Relaxed structures: HfZn2

In HfZn2, every Hf atom was replaced by Zr or Ta. Each began in the structure of HfZn2, and the atoms and the lattice relaxed within its symmetry.

TaZn2 (Fd-3m), relaxed in PBE:
{"group": "Fd-3m", "origin": 2, "cell": {"a": 7.103}, "sites": [["Ta", "8b", 0.125, 0.125, 0.625], ["Zn", "16c", 0, 0, 0]]}

TaZn2 (Fd-3m), held on the lattice of HfZn2, relaxed in PBE:
{"group": "Fd-3m", "origin": 2, "cell": {"a": 7.349}, "sites": [["Ta", "8b", 0.125, 0.125, 0.625], ["Zn", "16c", 0, 0, 0]]}
